Si8Ge6SnC (Cm)

Si8Ge6SnC was derived from Si4Ge3Sn (Pm; itself made from Si by substitution) by replacing 50% of the Sn by C in an ordered pattern.

We optimised the atoms and lattice with plane-wave PBEsol in GPAW, keeping the symmetry. For comparison we relaxed it with the machine-learned potential PET-OMAD-S.

Computing times, on virtual CPUs of a shared server
Method | k-points | One run
PBEsol (GPAW) | 5×5×5 | 3.3 min on 8 CPUs
PET-OMAD-S | n/a | under 1 s on 1 CPU
One run is the wall time to compute the 16-atom cell from scratch, at fixed geometry with those k-points, plus any analysis of its bands, orbitals and charges, which differs between methods.

The density of states is a broadened average over interpolated bands, and can be 20% or more from the value at the Fermi level itself. The formation energy's elemental references include diamond-cubic C.

The crystal is monoclinic (Cm). Its primitive cell in extended XYZ format, in Å:
16
Lattice="-6.3366 -3.8589 0.0365 6.3366 -3.8589 -0.0365 -0.0385 3.8589 6.6632" pbc="T T T"
Si 0.462 -5.797 1.141
Si 0.462 -1.921 1.141
Si -3.512 -2.283 1.201
Si 2.825 -1.576 1.164
Si 0.507 0 4.433
Si 0.198 -3.859 4.435
Si -2.817 -1.856 5.616
Si 3.52 -2.003 5.58
Ge -0.647 -3.859 2.184
Ge -0.323 0 2.237
Ge 2.914 0 4.248
Ge -3.753 0 4.502
Ge -0.412 -1.877 5.575
Ge -0.412 1.877 5.575
C -2.801 -3.859 2.18
Sn 3.483 -3.859 2.095

Property | PBEsol | PET-OMAD-S
Formation energy (eV/atom) | 0.192 | 0.160
Volume per atom (Å³) | 20.37 | 20.22
Bulk modulus (GPa) | n/a | 82
Density of states within 0.4 eV of E_F (states/eV per atom) | 0.12 | n/a

It has no band gap in PBEsol. The tight-binding model GFN1-xTB disagrees on the density of states within 0.4 eV of E_F, giving 0.35 states/eV per atom.

At 0 K, PET-OMAD-S finds no imaginary vibration at the zone centre. In PBEsol it is unstable against its elements.